Relaxed structures: PbTi2SnO6

In PbTi2SnO6, every Ti atom was replaced by Fe, Ru or Bi. Each began in the structure of PbTi2SnO6, and the atoms and the lattice relaxed within its symmetry.

PbRu2SnO6 (P4/mmm), spin-polarized, unstable to distortion according to a learned potential, relaxed in PBE:
{"group": "P4/mmm", "cell": {"a": 3.976, "c": 7.952}, "sites": [["O", "1c", 0.5, 0.5, 0], ["O", "1d", 0.5, 0.5, 0.5], ["O", "4i", 0, 0.5, 0.2449], ["Pb", "1b", 0, 0, 0.5], ["Ru", "2h", 0.5, 0.5, 0.2488], ["Sn", "1a", 0, 0, 0]]}
